Relaxed structures: GaSb

A uniaxial stress strained GaSb along [110]. Positive strain is tensile. The atoms and the rest of the lattice relaxed, so that the only stress is the imposed one.

GaSb (F-43m), +1% uniaxial strain along [110], relaxed in PBE (VASP):
{"group": "Imm2", "cell": {"a": 4.394, "b": 4.439, "c": 6.187}, "sites": [["Ga", "2a", 0, 0, 0.0007], ["Sb", "2b", 0, 0.5, 0.2493]]}

GaSb (F-43m), +2% uniaxial strain along [110], relaxed in PBE (VASP):
{"group": "Imm2", "cell": {"a": 4.393, "b": 4.483, "c": 6.159}, "sites": [["Ga", "2a", 0, 0, 0.0013], ["Sb", "2b", 0, 0.5, 0.2487]]}

GaSb (F-43m), +3% uniaxial strain along [110], relaxed in PBE (VASP):
{"group": "Imm2", "cell": {"a": 4.393, "b": 4.526, "c": 6.133}, "sites": [["Ga", "2a", 0, 0, 0.002], ["Sb", "2b", 0, 0.5, 0.248]]}

GaSb (F-43m), +3% uniaxial strain along [110], other dimensions held, relaxed in PBE (VASP):
{"group": "Imm2", "cell": {"a": 4.395, "b": 4.526, "c": 6.215}, "sites": [["Ga", "2a", 0, 0, 0.0019], ["Sb", "2b", 0, 0.5, 0.2481]]}
